Orthorhombic MgSc5Cu3Ni3 from first principles

MgSc5Cu3Ni3 was derived from MgSc5Cu6 (Immm) by replacing 50% of the Cu by Ni in an ordered pattern.

Method
r2SCAN: meta-GGA DFT (our DFT code), gave the structure
HSE06: hybrid DFT (our DFT code), relaxed for itself
PBEsol: plane-wave DFT (our DFT code), relaxed for itself
PET-OMat-S: machine-learned potential, relaxed for itself

Computing times, on virtual CPUs of a shared AMD EPYC server
Method | k-points | One run
r2SCAN (our DFT code) | 7×7×7 | 2.9 min on 1 CPU
r2SCAN (VASP) | 7×7×7 | not given
PBEsol (our DFT code) | 7×7×7 | 1.8 min on 1 CPU
r2SCAN+rVV10 (our DFT code) | 7×7×7 | 70 s on 2 CPUs
HSEsol (our DFT code) | 7×7×7 | 70 s on 16 CPUs
HSE06 (our DFT code) | 7×7×7 | 69 s on 16 CPUs
PET-OMat-S | n/a | under 1 s on 1 CPU
One run is the wall time to compute the 12-atom cell from scratch, at fixed geometry with those k-points, plus any analysis of its bands, orbitals and charges, which differs between methods.

The properties listed below are for a state with no moment on Ni. HSE06 tends to make a metal's bands too wide and its moments too large, so a GGA is often nearer to measurement. The density of states is a broadened average over interpolated bands, and can be 20% or more from the value at the Fermi level itself.

Structure
The crystal is orthorhombic (Imm2). Its primitive cell in POSCAR format:
MgSc5Cu3Ni3
1.0
-4.4858 0 0
0 6.3543 0
2.2429 -3.1771 -6.7397
Mg Sc Ni Cu
1 5 3 3
Direct
0 0.5021 0
0 0.0028 0
0.6612 0.6596 0.3225
0.3388 0.3371 0.6775
0.3313 0.83 0.6625
0.6687 0.1674 0.3375
0.5 0.7729 0
0.8256 0.0648 0.6513
0.1744 0.4135 0.3487
0.5 0.2406 0
0.1692 0.9238 0.3384
0.8308 0.5854 0.6616

Stability
At 0 K, PET-OMat-S finds no imaginary vibration in a supercell of 48 atoms.

Properties
Property | Method and value
Formation energy (eV/atom) | r2SCAN gives −0.340, HSE06 gives −0.348, PBEsol gives −0.345, PET-OMat-S gives −0.357
Volume per atom (Å³) | r2SCAN gives 16.01, HSE06 gives 16.30, PBEsol gives 15.66, PET-OMat-S gives 16.23
Bulk modulus (GPa) | PET-OMat-S gives 94
Density of states within 0.4 eV of E_F (states/eV per atom) | r2SCAN gives 0.63, HSE06 gives 0.51, PBEsol gives 0.66

It has no band gap in r2SCAN. It has none in HSEsol or HSE06 either.